Relaxed structures: Pb7S3Se4

Films of Pb7S3Se4 were cut with (100) or (110) faces. Each has the bulk's composition, and bare surfaces. Indices refer to the conventional cell of the ordered crystal (C2/m). On the cubic axes of the simpler crystal in which S and Se aren't told apart, (100) is of the type {211} and (110) is of the type {431}. The in-plane lattice was held at the bulk's, and all atoms relaxed.

Pb7S3Se4 (C2/m), relaxed in PBEsol:
{"group": "C2/m", "cell": {"a": 18.543, "b": 4.256, "c": 10.416, "beta": 111.99}, "sites": [["Pb", "2a", 0, 0, 0], ["Pb", "4i", 0.0708, 0.5, 0.7127], ["Pb", "4i", 0.1413, 0, 0.434], ["Pb", "4i", 0.2132, 0.5, 0.1299], ["S", "2c", 0, 0, 0.5], ["S", "4i", 0.1394, 0, 0.9224], ["Se", "4i", 0.0736, 0.5, 0.2154], ["Se", "4i", 0.2176, 0.5, 0.6502]]}

Pb7S3Se4 (C2/m), relaxed in r2SCAN+rVV10:
{"group": "C2/m", "cell": {"a": 18.663, "b": 4.284, "c": 10.48, "beta": 111.98}, "sites": [["Pb", "2a", 0, 0, 0], ["Pb", "4i", 0.0709, 0.5, 0.7129], ["Pb", "4i", 0.1413, 0, 0.4337], ["Pb", "4i", 0.2132, 0.5, 0.1306], ["S", "2c", 0, 0, 0.5], ["S", "4i", 0.1395, 0, 0.9226], ["Se", "4i", 0.0735, 0.5, 0.2153], ["Se", "4i", 0.2174, 0.5, 0.6501]]}

The (100) surface of Pb7S3Se4 (C2/m), 8.6 Å film, relaxed in HSE06:
14
Lattice="4.3039 0 0 0 10.5381 0 0 0 20.4827" pbc="T T F"
Se 0 1.527 6.684
Pb 0 7.409 6.792
Pb 2.152 3.12 7.692
S 2.152 8.784 7.84
Se 0 5.451 8.727
Pb 0 0.044 9.015
S 2.152 1.757 10.241
Pb 2.152 7.026 10.241
Pb 0 3.47 11.468
Se 0 8.601 11.756
S 2.152 5.268 12.643
Pb 2.152 0.394 12.791
Pb 0 6.642 13.691
Se 0 1.987 13.799

The (100) surface of Pb7S3Se4 (C2/m), 8.6 Å film, relaxed in PBEsol:
14
Lattice="4.2564 0 0 0 10.4152 0 0 0 20.4827" pbc="T T F"
Se 0 1.476 6.705
Pb 0 7.31 6.842
Pb 2.128 3.083 7.703
S 2.128 8.704 7.871
Se 0 5.334 8.783
Pb 0 0.026 9.068
S 2.128 1.736 10.241
Pb 2.128 6.944 10.241
Pb 0 3.447 11.414
Se 0 8.554 11.7
S 2.128 5.184 12.612
Pb 2.128 0.389 12.78
Pb 0 6.578 13.641
Se 0 1.997 13.778

The (100) surface of Pb7S3Se4 (C2/m), 8.6 Å film, relaxed in r2SCAN:
14
Lattice="4.3086 0 0 0 10.5454 0 0 0 20.4827" pbc="T T F"
Se 0 1.514 6.681
Pb 0 7.415 6.786
Pb 2.154 3.117 7.683
S 2.154 8.797 7.841
Se 0 5.453 8.728
Pb 0 0.036 9.025
S 2.154 1.758 10.241
Pb 2.154 7.031 10.241
Pb 0 3.48 11.458
Se 0 8.609 11.755
S 2.154 5.265 12.642
Pb 2.154 0.4 12.8
Pb 0 6.647 13.697
Se 0 2.002 13.802

The (110) surface of Pb7S3Se4 (C2/m), 8.3 Å film, relaxed in HSE06:
28
Lattice="10.5381 -0.0002 0 -3.5123 8.9551 0 0 0 20.6788" pbc="T T F"
Se 1.776 0.691 6.487
Pb 6.95 0.678 6.759
Se 5.484 2.989 7.006
Pb 0.031 2.831 7.08
Pb 3.507 5.666 7.835
S -1.777 5.507 7.859
Pb 7.374 7.842 8.141
S 1.922 7.899 8.249
Pb 3.561 1.385 8.568
S 8.779 1.408 8.683
Se 1.807 3.847 9.127
Pb 7.151 3.821 9.249
Pb -0.037 6.227 9.869
Se 5.219 6.185 10.072
Se -1.706 8.623 10.607
Pb 3.55 8.581 10.81
Pb -0.125 2.031 11.429
Se 5.219 2.006 11.552
S 8.785 4.445 11.996
Pb 3.465 4.467 12.111
S 1.591 6.909 12.43
Pb 6.678 6.965 12.538
Pb 3.519 0.187 12.844
S 8.803 0.345 12.82
Pb 6.995 3.021 13.599
Se 1.542 2.863 13.673
Pb 0.076 5.175 13.92
Se 5.25 5.161 14.192

The (110) surface of Pb7S3Se4 (C2/m), 8.3 Å film, relaxed in PBEsol:
28
Lattice="10.4152 0 0 -3.4712 8.8567 0 0 0 20.6788" pbc="T T F"
Se 1.747 0.699 6.509
Pb 6.862 0.673 6.824
Se 5.381 3.002 7.063
Pb 0.002 2.822 7.186
S -1.731 5.416 7.853
Pb 3.517 5.526 7.888
Pb 7.252 7.741 8.118
S 1.892 7.801 8.278
Pb 3.524 1.325 8.612
S 8.675 1.33 8.776
Se 1.791 3.779 9.244
Pb 7.071 3.785 9.304
Pb -0.03 6.156 9.891
Se 5.218 6.121 10.09
Se -1.746 8.524 10.588
Pb 3.503 8.489 10.787
Pb -0.127 2.003 11.375
Se 5.153 2.01 11.435
S -1.731 4.459 11.903
Pb 3.42 4.464 12.067
S 1.581 6.844 12.401
Pb 6.636 6.904 12.561
Pb 3.427 0.263 12.791
S 8.675 0.372 12.826
Pb 6.942 2.967 13.493
Se 1.563 2.786 13.616
Pb 0.082 5.115 13.854
Se 5.197 5.089 14.17

The (110) surface of Pb7S3Se4 (C2/m), 8.3 Å film, relaxed in r2SCAN:
28
Lattice="10.5454 0 0 -3.5146 8.965 0 0 0 20.6788" pbc="T T F"
Se 1.788 0.685 6.49
Pb 6.971 0.669 6.762
Se 5.496 2.984 7.003
Pb 0.031 2.83 7.078
Pb 3.524 5.674 7.829
S -1.775 5.508 7.852
Pb 7.367 7.844 8.13
S 1.919 7.904 8.249
Pb 3.573 1.383 8.575
S 8.793 1.402 8.702
Se 1.813 3.853 9.123
Pb 7.156 3.825 9.259
Pb -0.034 6.231 9.868
Se 5.23 6.192 10.078
Se -1.714 8.632 10.601
Pb 3.551 8.593 10.81
Pb -0.126 2.034 11.42
Se 5.218 2.006 11.556
S 8.783 4.457 11.977
Pb 3.458 4.476 12.104
S 1.597 6.92 12.43
Pb 6.694 6.98 12.549
Pb 3.507 0.185 12.85
S 8.806 0.352 12.827
Pb 7 3.029 13.601
Se 1.535 2.876 13.675
Pb 0.059 5.19 13.917
Se 5.243 5.174 14.189

The (110) surface of Pb7S3Se4 (C2/m), 8.3 Å film, relaxed in r2SCAN+rVV10:
28
Lattice="10.4802 0.0004 0 -3.4925 8.9144 0 0 0 20.6788" pbc="T T F"
Se 1.788 0.679 6.507
Pb 6.935 0.656 6.781
Se 5.461 2.974 7.024
Pb 0.028 2.816 7.108
Pb 3.531 5.622 7.847
S -1.757 5.458 7.858
Pb 7.3 7.787 8.11
S 1.904 7.847 8.255
Pb 3.562 1.356 8.601
S 8.744 1.368 8.735
Se 1.811 3.825 9.154
Pb 7.11 3.798 9.287
Pb -0.038 6.19 9.881
Se 5.226 6.158 10.095
Se -1.731 8.582 10.583
Pb 3.533 8.551 10.798
Pb -0.123 2.028 11.392
Se 5.176 2.001 11.524
S 8.724 4.459 11.944
Pb 3.425 4.471 12.078
S 1.591 6.893 12.424
Pb 6.676 6.954 12.568
Pb 3.456 0.204 12.832
S 8.745 0.368 12.821
Pb 6.959 3.01 13.571
Se 1.527 2.853 13.654
Pb 0.053 5.17 13.898
Se 5.199 5.147 14.172
